Crystal record: Pb2SnZnTe4 (P4/mmm)

This crystal was derived from Pb2SnZnS4 (P4/mmm; itself made from PbS by substitution) by replacing S by Te.

VASP relaxed the cell in r2SCAN, with PBE PAW potentials (Zn, Sn_d, Te, Pb_d), a 450 eV cutoff, Gaussian smearing of 0.1 eV. A copy was also relaxed with PBEsol (VASP) and the machine-learned potential PET-MAD-S 1.6.

Computing times, on virtual CPUs of a shared AMD EPYC server
Method | k-points | One run
r2SCAN (VASP) | 9×9×3 | 4.3 min on 4 CPUs
PBEsol (VASP) | 9×9×3 | 3.5 min on 1 CPU
rSCAN (VASP) | 9×9×3 | 4 min on 4 CPUs
HSE06 (VASP) | 10×10×4 | 77 min on 16 CPUs
PET-MAD-S 1.6 | n/a | under 1 s on 1 CPU
One run is the wall time to compute the 8-atom cell from scratch, at fixed geometry with those k-points, plus any analysis of its bands, orbitals and charges, which differs between methods. HSE06 (VASP) takes its exact exchange from every second k-point along each axis.

A machine-learned potential finds that this structure, once disturbed, distorts and gains at least 77 meV per atom. Optical values are for the mean permittivity over polarisations, from direct transitions, broadened by 0.1 eV or more, and lack excitons, local fields and phonons. They have a k-mesh of their own (14×14×4), which can leave them a few per cent off. Free electrons have Gaussian fillings of 0.2 eV here, and an assumed damping of 0.1 eV. In tests on known metals, the reflectance of orange or red light was typically 5 points off, but up to 30 in coloured ones such as copper and gold. In tests on known crystals, the index and extinction at 193 nm were typically 0.1 off, and at times 0.6.

data_Pb2SnZnTe4
_symmetry_space_group_name_H-M 'P4/mmm'
_symmetry_Int_Tables_number 123
_cell_length_a 4.508
_cell_length_b 4.508
_cell_length_c 12.538
_cell_angle_alpha 90
_cell_angle_beta 90
_cell_angle_gamma 90
loop_
_atom_site_label
_atom_site_fract_x
_atom_site_fract_y
_atom_site_fract_z
Te1 0 0 0
Te2 0.5 0.5 0.271
Te3 0 0 0.5
Zn1 0.5 0.5 0.5
Sn1 0.5 0.5 0
Pb1 0 0 0.2565

At 0 K, PET-MAD-S 1.6 finds it unstable, with imaginary vibration at the zone centre (down to 101i cm⁻¹).

Property | r2SCAN | PBEsol | PET-MAD-S 1.6
Formation energy (eV/atom) | −0.306 | −0.226 | −0.329
Volume per atom (Å³) | 31.85 | 30.49 | 31.93
Reflectance at 589 nm (%) | 63.4 | 67.3 | n/a
Refractive index at 589 nm | 4.62 | 4.13 | n/a
Extinction coefficient at 193 nm | 1.47 | 1.87 | n/a
Bulk modulus (GPa) | n/a | n/a | 40

It has no band gap in r2SCAN. It has none in HSE06 either.